Tetragonal Hf2MoPb from first principles

Hf2MoPb was built from Hf2MoIn (P4/mmm) by replacing In by Pb.

Method
r2SCAN: meta-GGA DFT (VASP), gave the structure
HSE06: hybrid DFT (VASP), at the r2SCAN geometry
PBEsol: plane-wave DFT (VASP), relaxed for itself
RPA@r2SCAN: random-phase approximation (VASP), at the r2SCAN geometry

Computing times, on virtual CPUs of a shared Intel Xeon server
Method | k-points | One run
r2SCAN (VASP) | 11×11×6 | not given
r2SCAN (GPAW) | 11×11×6 | 2.6 min on 2 CPUs
PBEsol (VASP) | 11×11×6 | not given
OFR2 (VASP) | 11×11×6 | not given
revTPSS (VASP) | 11×11×6 | not given
HSE06 (VASP) | 10×10×6 | not given
HSE12s (VASP) | 10×10×6 | not given
RPA@r2SCAN (VASP) | n/a | not given
PBEsol+DMFT (w2dynamics) | 14×14×8 | not given
One run is the wall time to compute the 4-atom cell from scratch, at fixed geometry with those k-points, plus any analysis of its bands, orbitals and charges, which differs between methods. HSE06 (VASP) takes its exact exchange from every second k-point along each axis. The RPA's time for a cell covers about twenty starts of its program, on the primitive cell and several k-meshes, which count as one run. DMFT's k-points and times are for primitive cells, which can have fewer atoms, and one run covers its bands and all the iterations of its loop.

The RPA's numerical error is about 5 meV per atom in a crystal with a clear gap and 15 in one without, or at times three times that, so it doesn't resolve smaller differences. HSE06 tends to make a metal's bands too wide and its moments too large, so a GGA is often nearer to measurement. The density of states is a broadened average over interpolated bands, and can be 20% or more from the value at the Fermi level itself.

Structure
data_Hf2MoPb
_symmetry_space_group_name_H-M 'P4/mmm'
_symmetry_Int_Tables_number 123
_cell_length_a 3.53
_cell_length_b 3.53
_cell_length_c 6.522
_cell_angle_alpha 90
_cell_angle_beta 90
_cell_angle_gamma 90
loop_
_atom_site_label
_atom_site_fract_x
_atom_site_fract_y
_atom_site_fract_z
Mo1 0.5 0.5 0
Pb1 0.5 0.5 0.5
Hf1 0 0 0.227

Properties
Formation energy (eV/atom): r2SCAN gives −0.137, PBEsol gives −0.116, RPA@r2SCAN gives −0.112
Volume per atom (Å³): r2SCAN gives 20.32, PBEsol gives 19.92
Bulk modulus (GPa): r2SCAN gives 134, PBEsol gives 128
Density of states at E_F (states/eV per atom): r2SCAN gives 0.42, HSE06 gives 0.31, PBEsol gives 0.50
Shear modulus (GPa): r2SCAN gives 50, PBEsol gives 44
Debye temperature from elasticity (K): r2SCAN gives 235, PBEsol gives 220

It has no band gap in r2SCAN, and the states at the Fermi level are mainly Hf d and Mo d. It has none in HSE06 or HSE12s either. Dynamical mean-field theory (PBEsol+DMFT in w2dynamics; U = 3.2 eV and J = 0.53 eV on Mo d) describes the paramagnet at 600 K. Such results depend on U and J. The paramagnet is a Fermi liquid. It has a mass enhancement of 1.0 and no large unscreened d moment.

Stability
At 0 K, PBEsol finds no imaginary vibration at the zone centre.